Hexagonal WPtGe from first principles

This crystal was derived from WPdGe (P-62m; itself made from TiPdGe by substitution) by replacing Pd by Pt.

How was it computed?
PBE: plane-wave DFT (GPAW), gave the structure
SevenNet-0: machine-learned potential, relaxed for itself
rSCAN: meta-GGA DFT (VASP), relaxed for itself

Computing times, on virtual CPUs of a shared server
Method | k-points | One run
PBE (GPAW) | 6×6×8 | 75 s on 6 CPUs
rSCAN (VASP) | 6×6×8 | not given
SevenNet-0 | n/a | under 1 s on 1 CPU
One run is the wall time to compute the 9-atom cell from scratch, at fixed geometry with those k-points, plus any analysis of its bands, orbitals and charges, which differs between methods.

The density of states is a broadened average over interpolated bands, and can be 20% or more from the value at the Fermi level itself.

Where are the atoms?
Hexagonal, P-62m (No. 189), with a = 6.356 Å, c = 4.042 Å
Ge 2d (1/3, 2/3, 1/2), 1a (0, 0, 0)
Pt 3g (0, 0.2597, 1/2)
W 3f (0, 0.5878, 0)

What does the calculation predict?
Formation energy (eV/atom): PBE gives 0.113, SevenNet-0 gives 0.006, rSCAN gives 0.127
Volume per atom (Å³): PBE gives 15.71, SevenNet-0 gives 15.68, rSCAN gives 15.34
Density of states at E_F (states/eV per atom): PBE gives 0.68, rSCAN gives 0.58

It has no band gap in PBE, and the states at the Fermi level are mainly W d and Pt d.

What is known of its stability?
At 0 K, SevenNet-0 finds it unstable, with imaginary vibration at the zone centre (down to 116i cm⁻¹). In PBE it is unstable against its elements.